Relaxed structures: InGa5As6

A uniaxial stress strained InGa5As6 along [11-20]. Positive strain is tensile. Indices refer to the conventional cell of the ordered crystal (P31m). On the hexagonal axes of the simpler crystal in which Ga and In aren't told apart, [11-20] is of the type <10-10>. The atoms and the rest of the lattice relaxed, so that the only stress is the imposed one.

InGa5As6 (P31m), relaxed in HSE06:
{"group": "P31m", "cell": {"a": 7.026, "c": 6.678}, "sites": [["As", "1a", 0, 0, 0.8953], ["As", "2b", "1/3", "2/3", 0.8715], ["As", "3c", 0, 0.649, 0.3702], ["Ga", "2b", "1/3", "2/3", 0.5003], ["Ga", "3c", 0, 0.6618, 0.0005], ["In", "1a", 0, 0, 0.5012]]}

InGa5As6 (P31m), -3% uniaxial strain along [11-20], relaxed in HSE06:
{"group": "Cm", "cell": {"a": 6.816, "b": 12.295, "c": 6.703, "beta": 90.01}, "sites": [["As", "2a", 0.3389, 0, 0.1052], ["As", "2a", 0.4767, 0.5, 0.6312], ["As", "4b", 0.003, 0.3245, 0.6308], ["As", "4b", 0.3387, 0.3335, 0.1296], ["Ga", "2a", 0.496, 0.5, 0.9986], ["Ga", "4b", 0.0036, 0.3308, 0.9986], ["Ga", "4b", 0.3324, 0.3337, 0.4988], ["In", "2a", 0.333, 0, 0.4971]]}

InGa5As6 (P31m), -3% uniaxial strain along [11-20], relaxed in PBEsol:
{"group": "Cm", "cell": {"a": 6.784, "b": 12.248, "c": 6.676, "beta": 90.01}, "sites": [["As", "2a", 0.3394, 0, 0.1046], ["As", "2a", 0.4755, 0.5, 0.6315], ["As", "4b", 0.0028, 0.3242, 0.631], ["As", "4b", 0.3392, 0.3335, 0.1298], ["Ga", "2a", 0.4961, 0.5, 0.9987], ["Ga", "4b", 0.004, 0.3307, 0.9986], ["Ga", "4b", 0.3321, 0.3337, 0.4984], ["In", "2a", 0.3327, 0, 0.497]]}

InGa5As6 (P31m), -3% uniaxial strain along [11-20], relaxed in r2SCAN:
{"group": "Cm", "cell": {"a": 6.797, "b": 12.264, "c": 6.69, "beta": 90.01}, "sites": [["As", "2a", 0.3389, 0, 0.1043], ["As", "2a", 0.4758, 0.5, 0.6315], ["As", "4b", 0.0034, 0.324, 0.6311], ["As", "4b", 0.3387, 0.3335, 0.1299], ["Ga", "2a", 0.4958, 0.5, 0.9985], ["Ga", "4b", 0.0038, 0.3306, 0.9985], ["Ga", "4b", 0.3324, 0.3337, 0.4988], ["In", "2a", 0.3331, 0, 0.4969]]}

InGa5As6 (P31m), -1.5% uniaxial strain along [11-20], relaxed in HSE06:
{"group": "Cm", "cell": {"a": 6.921, "b": 12.229, "c": 6.691, "beta": 90.01}, "sites": [["As", "2a", 0.3359, 0, 0.105], ["As", "2a", 0.4797, 0.5, 0.6305], ["As", "4b", 0.0061, 0.3245, 0.6303], ["As", "4b", 0.3359, 0.3334, 0.129], ["Ga", "2a", 0.4956, 0.5, 0.9991], ["Ga", "4b", 0.003, 0.3308, 0.9991], ["Ga", "4b", 0.3329, 0.3335, 0.4992], ["In", "2a", 0.3332, 0, 0.4979]]}

InGa5As6 (P31m), -1.5% uniaxial strain along [11-20], relaxed in PBEsol:
{"group": "Cm", "cell": {"a": 6.889, "b": 12.177, "c": 6.664, "beta": 90.01}, "sites": [["As", "2a", 0.3362, 0, 0.1044], ["As", "2a", 0.4788, 0.5, 0.6308], ["As", "4b", 0.0062, 0.3242, 0.6305], ["As", "4b", 0.3361, 0.3334, 0.1292], ["Ga", "2a", 0.4955, 0.5, 0.9991], ["Ga", "4b", 0.0032, 0.3308, 0.9991], ["Ga", "4b", 0.3328, 0.3335, 0.4989], ["In", "2a", 0.3331, 0, 0.4979]]}

InGa5As6 (P31m), -1.5% uniaxial strain along [11-20], relaxed in r2SCAN:
{"group": "Cm", "cell": {"a": 6.903, "b": 12.198, "c": 6.679, "beta": 90.01}, "sites": [["As", "2a", 0.336, 0, 0.1041], ["As", "2a", 0.4788, 0.5, 0.6308], ["As", "4b", 0.0065, 0.324, 0.6306], ["As", "4b", 0.3359, 0.3334, 0.1294], ["Ga", "2a", 0.4953, 0.5, 0.9989], ["Ga", "4b", 0.0032, 0.3307, 0.9989], ["Ga", "4b", 0.3329, 0.3335, 0.4992], ["In", "2a", 0.3332, 0, 0.4977]]}

InGa5As6 (P31m), +1.5% uniaxial strain along [11-20], relaxed in HSE06:
{"group": "Cm", "cell": {"a": 7.132, "b": 12.117, "c": 6.664, "beta": 90.01}, "sites": [["As", "2a", 0.1515, 0.5, 0.3709], ["As", "2a", 0.4976, 0.5, 0.8956], ["As", "4b", 0.178, 0.1754, 0.3708], ["As", "4b", 0.4977, 0.1667, 0.872], ["Ga", "2a", 0.1613, 0.5, 0.0001], ["Ga", "4b", 0.0005, 0.3332, 0.4998], ["Ga", "4b", 0.1685, 0.1691, 0.0001], ["In", "2a", 0.0002, 0, 0.5004]]}

InGa5As6 (P31m), +1.5% uniaxial strain along [11-20], relaxed in PBEsol:
{"group": "Cm", "cell": {"a": 7.099, "b": 12.058, "c": 6.637, "beta": 90.01}, "sites": [["As", "2a", 0.151, 0.5, 0.3707], ["As", "2a", 0.4975, 0.5, 0.8963], ["As", "4b", 0.1784, 0.1757, 0.3705], ["As", "4b", 0.4976, 0.1667, 0.8718], ["Ga", "2a", 0.1611, 0.5, 0], ["Ga", "4b", 0.0005, 0.3331, 0.5001], ["Ga", "4b", 0.1686, 0.1691, 0], ["In", "2a", 0.0002, 0, 0.5004]]}

InGa5As6 (P31m), +1.5% uniaxial strain along [11-20], relaxed in r2SCAN:
{"group": "Cm", "cell": {"a": 7.113, "b": 12.084, "c": 6.654, "beta": 90.01}, "sites": [["As", "2a", 0.1505, 0.5, 0.3706], ["As", "2a", 0.4976, 0.5, 0.8964], ["As", "4b", 0.1784, 0.1759, 0.3704], ["As", "4b", 0.4978, 0.1667, 0.8716], ["Ga", "2a", 0.161, 0.5, 0.0003], ["Ga", "4b", 0.0005, 0.3331, 0.4999], ["Ga", "4b", 0.1687, 0.1692, 0.0003], ["In", "2a", 0.0001, 0, 0.5006]]}

InGa5As6 (P31m), +3% uniaxial strain along [11-20], relaxed in HSE06:
{"group": "Cm", "cell": {"a": 7.237, "b": 12.069, "c": 6.65, "beta": 90.02}, "sites": [["As", "2a", 0.1536, 0.5, 0.3715], ["As", "2a", 0.4956, 0.5, 0.896], ["As", "4b", 0.1802, 0.1754, 0.3713], ["As", "4b", 0.4957, 0.1668, 0.8724], ["Ga", "2a", 0.1608, 0.5, 0.9996], ["Ga", "4b", 0.001, 0.333, 0.4994], ["Ga", "4b", 0.168, 0.169, 0.9998], ["In", "2a", 0.0003, 0, 0.4996]]}

InGa5As6 (P31m), +3% uniaxial strain along [11-20], relaxed in PBEsol:
{"group": "Cm", "cell": {"a": 7.204, "b": 12.008, "c": 6.625, "beta": 90.02}, "sites": [["As", "2a", 0.1533, 0.5, 0.3712], ["As", "2a", 0.4953, 0.5, 0.8967], ["As", "4b", 0.1808, 0.1757, 0.3709], ["As", "4b", 0.4955, 0.1668, 0.8723], ["Ga", "2a", 0.1607, 0.5, 0.9995], ["Ga", "4b", 0.0009, 0.333, 0.4998], ["Ga", "4b", 0.168, 0.1691, 0.9996], ["In", "2a", 0.0003, 0, 0.4998]]}

InGa5As6 (P31m), +3% uniaxial strain along [11-20], relaxed in r2SCAN:
{"group": "Cm", "cell": {"a": 7.218, "b": 12.036, "c": 6.64, "beta": 90.02}, "sites": [["As", "2a", 0.1527, 0.5, 0.3712], ["As", "2a", 0.4956, 0.5, 0.8968], ["As", "4b", 0.1807, 0.1758, 0.3709], ["As", "4b", 0.4958, 0.1668, 0.872], ["Ga", "2a", 0.1605, 0.5, 0.9998], ["Ga", "4b", 0.001, 0.333, 0.4995], ["Ga", "4b", 0.1681, 0.1691, 0], ["In", "2a", 0.0002, 0, 0.4998]]}

InGa5As6 (P31m), +3% uniaxial strain along [11-20], other dimensions held, relaxed in HSE06:
{"group": "Cm", "cell": {"a": 7.237, "b": 12.17, "c": 6.678, "beta": 90.0}, "sites": [["As", "2a", 0.0034, 0, 0.8958], ["As", "2a", 0.3473, 0, 0.3716], ["As", "4b", 0.0033, 0.3332, 0.8724], ["As", "4b", 0.321, 0.3246, 0.3713], ["Ga", "2a", 0.339, 0, 0.9997], ["Ga", "4b", 0.3319, 0.331, 0.9998], ["Ga", "4b", 0.4992, 0.1669, 0.4993], ["In", "2a", 0.4998, 0.5, 0.4997]]}

InGa5As6 (P31m), +3% uniaxial strain along [11-20], other dimensions held, relaxed in PBEsol:
{"group": "Cm", "cell": {"a": 7.204, "b": 12.115, "c": 6.651, "beta": 90.0}, "sites": [["As", "2a", 0.0035, 0, 0.8965], ["As", "2a", 0.3478, 0, 0.3713], ["As", "4b", 0.0034, 0.3332, 0.8723], ["As", "4b", 0.3206, 0.3243, 0.371], ["Ga", "2a", 0.3389, 0, 0.9996], ["Ga", "4b", 0.3316, 0.3309, 0.9996], ["Ga", "4b", 0.4994, 0.1669, 0.4997], ["In", "2a", 0.4998, 0.5, 0.4998]]}

InGa5As6 (P31m), +3% uniaxial strain along [11-20], other dimensions held, relaxed in r2SCAN:
{"group": "Cm", "cell": {"a": 7.218, "b": 12.138, "c": 6.667, "beta": 90.0}, "sites": [["As", "2a", 0.0034, 0, 0.8966], ["As", "2a", 0.3482, 0, 0.3712], ["As", "4b", 0.0032, 0.3332, 0.872], ["As", "4b", 0.3204, 0.3242, 0.371], ["Ga", "2a", 0.3393, 0, 0.9999], ["Ga", "4b", 0.3318, 0.3309, 0], ["Ga", "4b", 0.4992, 0.1669, 0.4994], ["In", "2a", 0.4998, 0.5, 0.4998]]}
